Relaxed structures: HfTa3C4

In HfTa3C4, one C atom in 16 (next to 2 Hf and 4 Ta) was replaced by B, N or P. All runs used one cell of 32 atoms, in which the atoms and the lattice relaxed.

N substituting for C (next to 2 Hf and 4 Ta) in HfTa3C4 (Pm-3m), 1 in 16, relaxed in r2SCAN (VASP):
{"group": "I4/mmm", "cell": {"a": 9.009, "c": 8.986}, "sites": [["C", "2a", 0, 0, 0], ["C", "4c", 0, 0.5, 0], ["C", "8h", 0.2492, 0.2492, 0.5], ["C", "16n", 0, 0.2491, 0.2513], ["Hf", "4d", 0, 0.5, 0.25], ["Hf", "4e", 0, 0, 0.2534], ["N", "2b", 0, 0, 0.5], ["Ta", "8f", 0.25, 0.25, 0.25], ["Ta", "8i", 0, 0.2502, 0], ["Ta", "8j", 0, 0.2608, 0.5]]}

N substituting for C (next to 2 Hf and 4 Ta) in HfTa3C4 (Pm-3m), 1 in 16, relaxed in PBE (VASP):
{"group": "I4/mmm", "cell": {"a": 9.032, "c": 9.01}, "sites": [["C", "2a", 0, 0, 0], ["C", "4c", 0, 0.5, 0], ["C", "8h", 0.2492, 0.2492, 0.5], ["C", "16n", 0, 0.2493, 0.2512], ["Hf", "4d", 0, 0.5, 0.25], ["Hf", "4e", 0, 0, 0.2529], ["N", "2b", 0, 0, 0.5], ["Ta", "8f", 0.25, 0.25, 0.25], ["Ta", "8i", 0, 0.2499, 0], ["Ta", "8j", 0, 0.2598, 0.5]]}
